Relaxed structures: ScIn2GaO6

Biaxial strain was applied to ScIn2GaO6 in the (0001) plane. Positive strain is tensile. The atoms and the rest of the lattice relaxed, so that the only stress is the imposed one.

ScIn2GaO6 (R3), -1.2% biaxial strain in the (0001) plane, relaxed in PBE (Quantum ESPRESSO):
{"group": "R3", "cell": {"a": 5.317, "c": 14.563}, "sites": [["Ga", "3a", 0, 0, 0.3518], ["In", "3a", 0, 0, 0.1405], ["In", "3a", 0, 0, 0.8585], ["O", "9b", 0.0063, 0.71, 0.2538], ["O", "9b", 0.0405, 0.3486, 0.4138], ["Sc", "3a", 0, 0, 0.6466]]}

ScIn2GaO6 (R3), +1.2% biaxial strain in the (0001) plane, relaxed in PBE (Quantum ESPRESSO):
{"group": "R3", "cell": {"a": 5.446, "c": 14.251}, "sites": [["Ga", "3a", 0, 0, 0.6467], ["In", "3a", 0, 0, 0.1395], ["In", "3a", 0, 0, 0.8608], ["O", "9b", 0.0164, 0.3739, 0.9196], ["O", "9b", 0.0436, 0.6722, 0.4129], ["Sc", "3a", 0, 0, 0.3553]]}

ScIn2GaO6 (R3), +2.4% biaxial strain in the (0001) plane, relaxed in PBE (Quantum ESPRESSO):
{"group": "R3", "cell": {"a": 5.51, "c": 14.107}, "sites": [["Ga", "3a", 0, 0, 0.3539], ["In", "3a", 0, 0, 0.1387], ["In", "3a", 0, 0, 0.8614], ["O", "9b", 0.0052, 0.7102, 0.2537], ["O", "9b", 0.0405, 0.3502, 0.4136], ["Sc", "3a", 0, 0, 0.6439]]}

ScIn2GaO6 (R3), +2.4% biaxial strain in the (0001) plane, other dimensions held, relaxed in PBE (Quantum ESPRESSO):
{"group": "R3", "cell": {"a": 5.51, "c": 14.404}, "sites": [["Ga", "3a", 0, 0, 0.3535], ["In", "3a", 0, 0, 0.1401], ["In", "3a", 0, 0, 0.8606], ["O", "9b", 0.0058, 0.7099, 0.2536], ["O", "9b", 0.04, 0.3502, 0.4133], ["Sc", "3a", 0, 0, 0.6453]]}
